Relaxed structures: Ag3Cl2Br

In Ag3Cl2Br, every Ag atom was replaced by Cu or Au. Each began in the structure of Ag3Cl2Br, and the atoms and the lattice relaxed within its symmetry.

Ag3Cl2Br (Immm), relaxed in revPBE (SIESTA):
{"group": "Immm", "cell": {"a": 4.124, "b": 5.843, "c": 12.358}, "sites": [["Ag", "2c", 0, 0, 0.5], ["Ag", "4i", 0, 0, 0.1745], ["Br", "2b", 0, 0.5, 0.5], ["Cl", "4j", 0, 0.5, 0.167]]}

Cu3Cl2Br (Immm), unstable to distortion according to a learned potential, relaxed in revPBE (SIESTA):
{"group": "Immm", "cell": {"a": 3.795, "b": 5.369, "c": 11.3}, "sites": [["Br", "2b", 0, 0.5, 0.5], ["Cl", "4j", 0, 0.5, 0.1681], ["Cu", "2c", 0, 0, 0.5], ["Cu", "4i", 0, 0, 0.1797]]}
